Computed properties of Ni4IrCu2 (C2/m)

Ni4IrCu2 was built from Co5Cu2 (C2/m; itself made from Co by substitution) by replacing 80% of the Co by Ni in an ordered pattern, then replacing Co by Ir.

Structure relaxed by r2SCAN in our DFT code. Relaxed separately: the hybrid HSE06 (our DFT code) and PBEsol (our DFT code).

Computing times, on virtual CPUs of a shared AMD EPYC server
Method | k-points | One run
r2SCAN (our DFT code) | 14×14×6 | 3.3 min on 1 CPU
PBEsol (our DFT code) | 14×14×6 | 2 min on 1 CPU
OFR2 (VASP) | 14×14×6 | not given
r2SCAN (our DFT code, second run) | 14×14×6 | 64 s on 2 CPUs
HSE06 (our DFT code) | 11×11×5 | 65 s on 8 CPUs
HSE12s (our DFT code) | 11×11×5 | 4.3 min on 8 CPUs
PBEsol+DMFT (w2dynamics) | 14×14×6 | not given
One run is the wall time to compute the 7-atom cell from scratch, at fixed geometry with those k-points, plus any analysis of its bands, orbitals and charges, which differs between methods. DMFT's k-points and times are for primitive cells, which can have fewer atoms, and one run covers its bands and all the iterations of its loop.

The properties listed below are for a state with no moment on Ni. HSE06 tends to make a metal's bands too wide and its moments too large, so a GGA is often nearer to measurement. The density of states is a broadened average over interpolated bands, and can be 20% or more from the value at the Fermi level itself.

The crystal is monoclinic (C2/m). Its primitive cell in POSCAR format:
Ni4IrCu2
1.0
0 -2.559 0
-5.4056 1.2795 -0.0066
2.2692 0 -5.7248
Ir Ni Cu
1 4 2
Direct
0 0 0
0.7161 0.4322 0.1405
0.4276 0.8552 0.2861
0.5724 0.1448 0.7139
0.2839 0.5678 0.8595
0.1446 0.2892 0.4364
0.8554 0.7108 0.5636

Formation energy (eV/atom): r2SCAN gives 0.062, HSE06 gives 0.167, PBEsol gives 0.030
Volume per atom (Å³): r2SCAN gives 11.32, HSE06 gives 11.42, PBEsol gives 11.22
Bulk modulus (GPa): r2SCAN gives 225, HSE06 gives 202, PBEsol gives 231
Density of states at E_F (states/eV per atom): r2SCAN gives 1.28, HSE06 gives 0.59, PBEsol gives 1.42
Shear modulus (GPa): r2SCAN gives 92, HSE06 gives 89, PBEsol gives 96
Debye temperature from elasticity (K): r2SCAN gives 418, HSE06 gives 411, PBEsol gives 426

It has no band gap in r2SCAN, and the states at the Fermi level are mainly Ni d. It has none in HSE06 or HSE12s either. Dynamical mean-field theory (PBEsol+DMFT in w2dynamics; U = 8.5 eV and J = 0.93 eV on Ni d) describes the paramagnet at 600 K. Such results depend on U and J. The paramagnet is a Fermi liquid. It has a mass enhancement of 1.7 and no large unscreened d moment.

At 0 K, PBEsol finds no imaginary vibration at the zone centre. In r2SCAN it is unstable against its elements.